MgNi3PdAg4 (Imm2)

MgNi3PdAg4 was built from MgPd4Au4 (I4/mmm) by replacing Au by Ag, then replacing 75% of the Pd by Ni in an ordered pattern.

How was it computed?
r2SCAN: meta-GGA DFT (VASP), gave the structure
PBEsol: plane-wave DFT (VASP), relaxed for itself
SevenNet-l3i5: machine-learned potential, relaxed for itself

Computing times, on virtual CPUs of a shared Intel Xeon server
Method | k-points | One run
r2SCAN (VASP) | 9×9×9 | 13 min on 16 CPUs
PBEsol (VASP) | 9×9×9 | 3.2 min on 8 CPUs
SevenNet-l3i5 | n/a | under 1 s on 1 CPU
One run is the wall time to compute the 9-atom cell from scratch, at fixed geometry with those k-points, plus any analysis of its bands, orbitals and charges, which differs between methods.

r2SCAN tends to overstate a metal's moments. The density of states is a broadened average over interpolated bands, and can be 20% or more from the value at the Fermi level itself. The spins were started parallel, and another order may lie lower.

Where are the atoms?
The crystal is orthorhombic (Imm2). Its primitive cell in extended XYZ format, in Å:
9
Lattice="-4.933 -3.7187 -0.007 6.1771 0.0855 0.007 -0.6154 1.8189 5.8717" pbc="T T T"
Mg -0.009 -0.003 0.01
Ni 1.94 0.664 2.132
Ni 3.545 1.214 3.828
Ni -3.596 -1.231 3.801
Pd -1.911 -0.654 2.02
Ag 0.023 0.008 3.909
Ag 0.68 -1.797 1.994
Ag 1.864 0.638 5.855
Ag -1.88 -0.644 5.811

What is known of its stability?
At 0 K, SevenNet-l3i5 finds no imaginary vibration in a supercell of 72 atoms. In r2SCAN it is unstable against its elements.

What does the calculation predict?
Property | r2SCAN | PBEsol | SevenNet-l3i5
Formation energy (eV/atom) | 0.069 | 0.029 | 0.062
Spin moment per atom (μB) | 0.16 | 0.05 | n/a
Volume per atom (Å³) | 14.71 | 14.27 | 15.42
Bulk modulus (GPa) | n/a | n/a | 120
Density of states within 0.4 eV of E_F (states/eV per atom) | 0.68 | 1.01 | n/a

It has no band gap in r2SCAN, and the states at the Fermi level are mainly Ni d.